Relaxed structures: Hf3SSe3Te2

In Hf3SSe3Te2, a fraction x of the Hf atoms was replaced by Zr. Every composition used one cell of 9 atoms with 3 of these sites, and the atoms and the lattice relaxed.

Hf2ZrSSe3Te2 (Cm), relaxed in rev-vdW-DF2 (VASP):
{"group": "Cm", "cell": {"a": 14.208, "b": 3.784, "c": 9.261, "beta": 107.48}, "sites": [["Hf", "2a", 0.1663, 0.5, 0.3285], ["Hf", "2a", 0.3318, 0, 0.6551], ["S", "2a", 0.1307, 0.5, 0.0449], ["Se", "2a", 0.0298, 0, 0.3103], ["Se", "2a", 0.1973, 0.5, 0.6299], ["Se", "2a", 0.3052, 0, 0.3574], ["Te", "2a", 0.3431, 0, 0.9737], ["Te", "2a", 0.4909, 0.5, 0.6905], ["Zr", "2a", 0.0049, 0, 0.0096]]}

HfZr2SSe3Te2 (Cm), relaxed in r2SCAN+D3(BJ) (VASP):
{"group": "Cm", "cell": {"a": 14.258, "b": 3.823, "c": 9.338, "beta": 107.33}, "sites": [["Hf", "2a", 0.1664, 0.5, 0.3288], ["S", "2a", 0.1285, 0.5, 0.048], ["Se", "2a", 0.0318, 0, 0.3083], ["Se", "2a", 0.1977, 0.5, 0.6253], ["Se", "2a", 0.302, 0, 0.3565], ["Te", "2a", 0.3449, 0, 0.9727], ["Te", "2a", 0.4915, 0.5, 0.6945], ["Zr", "2a", 0.0045, 0, 0.0107], ["Zr", "2a", 0.3326, 0, 0.6552]]}

HfZr2SSe3Te2 (Cm), relaxed in rev-vdW-DF2 (VASP):
{"group": "Cm", "cell": {"a": 14.209, "b": 3.786, "c": 9.267, "beta": 107.31}, "sites": [["Hf", "2a", 0.1665, 0.5, 0.3289], ["S", "2a", 0.1304, 0.5, 0.0448], ["Se", "2a", 0.0294, 0, 0.3103], ["Se", "2a", 0.1956, 0.5, 0.6288], ["Se", "2a", 0.3044, 0, 0.3545], ["Te", "2a", 0.3432, 0, 0.975], ["Te", "2a", 0.4931, 0.5, 0.6918], ["Zr", "2a", 0.0051, 0, 0.0106], ["Zr", "2a", 0.3324, 0, 0.6554]]}

Zr3SSe3Te2 (Cm), relaxed in rev-vdW-DF2 (VASP):
{"group": "Cm", "cell": {"a": 14.211, "b": 3.797, "c": 9.249, "beta": 106.96}, "sites": [["S", "2a", 0.1297, 0.5, 0.0412], ["Se", "2a", 0.0281, 0, 0.3096], ["Se", "2a", 0.1958, 0.5, 0.6318], ["Se", "2a", 0.3062, 0, 0.3554], ["Te", "2a", 0.3439, 0, 0.9763], ["Te", "2a", 0.4921, 0.5, 0.6904], ["Zr", "2a", 0.0056, 0, 0.0104], ["Zr", "2a", 0.1668, 0.5, 0.3291], ["Zr", "2a", 0.3319, 0, 0.6557]]}
